Relaxed structures: CuSnSb

One point defect at a time was put into CuSnSb: Sn vacancy; Sb vacancy; Sn interstitial. The perfect cell has 27 atoms. Its lattice was held, and the atoms relaxed.

CuSnSb (P3m1), relaxed in r2SCAN:
{"group": "P3m1", "cell": {"a": 4.146, "c": 4.82}, "sites": [["Cu", "1a", 0, 0, 0.9965], ["Sb", "1b", "1/3", "2/3", 0.2034], ["Sn", "1c", "2/3", "1/3", 0.7364]]}

CuSnSb (P3m1), relaxed in PBEsol:
{"group": "P3m1", "cell": {"a": 4.038, "c": 4.745}, "sites": [["Cu", "1a", 0, 0, 0.9919], ["Sb", "1b", "1/3", "2/3", 0.2283], ["Sn", "1c", "2/3", "1/3", 0.7162]]}

A neutral Sn vacancy in CuSnSb (P3m1), 27-atom cell, relaxed in r2SCAN:
{"group": "R3m", "cell": {"a": 12.437, "c": 14.459}, "sites": [["Cu", "9b", 0.2208, 0.4416, 0.4403], ["Cu", "9b", 0.2215, 0.4429, 0.1138], ["Cu", "9b", 0.2216, 0.1108, 0.1156], ["Sb", "9b", 0.1075, 0.2149, 0.8349], ["Sb", "9b", 0.11, 0.555, 0.1776], ["Sb", "9b", 0.1109, 0.2217, 0.1816], ["Sn", "3a", 0, 0, 0.0262], ["Sn", "3a", 0, 0, 0.3629], ["Sn", "18c", 0.0033, 0.3355, 0.6908]]}

A neutral Sn vacancy in CuSnSb (P3m1), 27-atom cell, relaxed in PBEsol:
{"group": "R3m", "cell": {"a": 12.115, "c": 14.234}, "sites": [["Cu", "9b", 0.2186, 0.4371, 0.7712], ["Cu", "9b", 0.2202, 0.1101, 0.4438], ["Cu", "9b", 0.2219, 0.1109, 0.7806], ["Sb", "9b", 0.107, 0.214, 0.1757], ["Sb", "9b", 0.1104, 0.2208, 0.524], ["Sb", "9b", 0.111, 0.2221, 0.8575], ["Sn", "3a", 0, 0, 0.347], ["Sn", "3a", 0, 0, 0.689], ["Sn", "18c", 0.0026, 0.3409, 0.0162]]}

A neutral Sb vacancy in CuSnSb (P3m1), 27-atom cell, relaxed in r2SCAN:
{"group": "R3m", "cell": {"a": 12.437, "c": 14.459}, "sites": [["Cu", "9b", 0.1078, 0.5539, 0.2214], ["Cu", "9b", 0.1095, 0.5548, 0.553], ["Cu", "9b", 0.1108, 0.5554, 0.8818], ["Sb", "3a", 0, 0, 0.2834], ["Sb", "3a", 0, 0, 0.9543], ["Sb", "18c", 0.0002, 0.3364, 0.9569], ["Sn", "9b", 0.2137, 0.1068, 0.4767], ["Sn", "9b", 0.2196, 0.1098, 0.802], ["Sn", "9b", 0.222, 0.111, 0.1319]]}

A neutral Sb vacancy in CuSnSb (P3m1), 27-atom cell, relaxed in PBEsol:
{"group": "R3m", "cell": {"a": 12.115, "c": 14.234}, "sites": [["Cu", "9b", 0.1068, 0.5534, 0.226], ["Cu", "9b", 0.1106, 0.2212, 0.2156], ["Cu", "9b", 0.1111, 0.5555, 0.548], ["Sb", "3a", 0, 0, 0.2966], ["Sb", "3a", 0, 0, 0.9616], ["Sb", "18c", 0.0054, 0.3363, 0.9658], ["Sn", "9b", 0.2108, 0.1054, 0.4706], ["Sn", "9b", 0.2215, 0.1107, 0.1238], ["Sn", "9b", 0.2219, 0.111, 0.7913]]}

A neutral Sn interstitial in CuSnSb (P3m1), 27-atom cell, relaxed in r2SCAN:
28
Lattice="0 7.1803 4.8196 -6.2184 3.5902 -4.8196 -6.2184 -3.5902 4.8196" pbc="T T T"
Sn -6.206 3.597 -2.834
Sb -6.208 1.139 -0.891
Sb -10.341 1.21 -0.898
Sb -2.073 1.21 -0.897
Sb -8.335 4.825 -0.891
Sb -4.079 4.825 -0.891
Sb -6.207 8.371 -0.897
Cu -6.207 3.597 0.007
Cu -8.286 -0.016 0.092
Cu -4.129 -0.016 0.091
Cu -10.375 3.603 0.092
Cu -2.039 3.603 0.091
Cu -8.297 7.203 0.091
Cu -4.118 7.203 0.091
Sn -8.214 2.438 1.393
Sn -4.2 2.437 1.393
Sn -6.208 5.914 1.393
Sb -6.207 1.257 3.759
Sb -8.234 4.767 3.759
Sb -4.18 4.767 3.758
Cu -6.207 3.597 4.968
Sn -8.296 2.391 6.227
Sn -4.118 2.391 6.228
Sn -6.207 6.009 6.228
Sn -6.208 -0.592 6.382
Sn -9.835 5.69 6.382
Sn -2.579 5.691 6.381
Cu -6.207 3.597 7.609

A neutral Sn interstitial in CuSnSb (P3m1), 27-atom cell, relaxed in PBEsol:
28
Lattice="0 6.9947 4.7446 -6.0576 3.4974 -4.7446 -6.0576 -3.4974 4.7446" pbc="T T T"
Sn -6.046 3.504 -3.023
Sb -6.047 1.031 -1.072
Sb -8.188 4.74 -1.072
Sb -3.905 4.74 -1.074
Sb -10.21 1.1 -0.665
Sb -1.884 1.1 -0.665
Sb -6.047 8.31 -0.665
Cu -6.046 3.504 -0.173
Cu -8.058 -0.041 0.1
Cu -4.036 -0.04 0.101
Cu -10.122 3.534 0.1
Cu -1.972 3.535 0.099
Cu -8.11 7.017 0.101
Cu -3.982 7.017 0.099
Sn -7.955 2.402 1.333
Sn -4.137 2.402 1.333
Sn -6.045 5.708 1.333
Sn -6.047 -1.067 1.471
Sn -10.005 5.789 1.471
Sn -2.09 5.788 1.472
Sb -6.047 1.225 3.606
Sb -8.02 4.643 3.606
Sb -4.074 4.643 3.608
Cu -6.048 3.503 4.886
Sn -6.048 -0.457 6.458
Sn -9.477 5.483 6.458
Sn -2.616 5.485 6.459
Cu -6.047 3.503 7.39
